Crystal record: CoCu7 (P-6m2)

CoCu7 was built from IrCu7 (P-6m2; itself made from IrAl3 by substitution) by replacing Ir by Co.

Method
r2SCAN: meta-GGA DFT (VASP), gave the structure
PBEsol: plane-wave DFT (VASP), relaxed for itself
SevenNet-0: machine-learned potential, relaxed for itself

Computing times, on virtual CPUs of a shared Intel Xeon server
Method | k-points | One run
r2SCAN (VASP) | 11×11×5 | 3.9 min on 8 CPUs
PBEsol (VASP) | 11×11×5 | 3.1 min on 2 CPUs
SevenNet-0 | n/a | under 1 s on 1 CPU
One run is the wall time to compute the 8-atom cell from scratch, at fixed geometry with those k-points, plus any analysis of its bands, orbitals and charges, which differs between methods.

A machine-learned potential finds that this structure, once disturbed, distorts and gains at least 105 meV per atom. r2SCAN tends to overstate a metal's moments. The density of states is a broadened average over interpolated bands, and can be 20% or more from the value at the Fermi level itself. The spins were started parallel, and another order may lie lower.

Structure
The crystal is hexagonal, P-6m2 (No. 187), with a = 4.003 Å, c = 7.192 Å. Its sites are Cu 1c (1/3, 2/3, 0), 1d (1/3, 2/3, 1/2), 2i (2/3, 1/3, 0.333), 2g (0, 0, 0.167), 1b (0, 0, 1/2); Co 1e (2/3, 1/3, 0).

Properties
Property | r2SCAN | PBEsol | SevenNet-0
Formation energy (eV/atom) | 0.294 | 0.298 | 0.220
Spin moment per atom (μB) | 0.26 | 0.14 | n/a
Volume per atom (Å³) | 12.48 | 12.14 | 12.81
Bulk modulus (GPa) | n/a | n/a | 117
Density of states at E_F (states/eV per atom) | 0.56 | 0.72 | n/a

It has no band gap in r2SCAN, and the states at the Fermi level are mainly Co d and Cu d.

Stability
At 0 K, SevenNet-0 finds a vibration that is very soft or unstable. In r2SCAN it is unstable against its elements.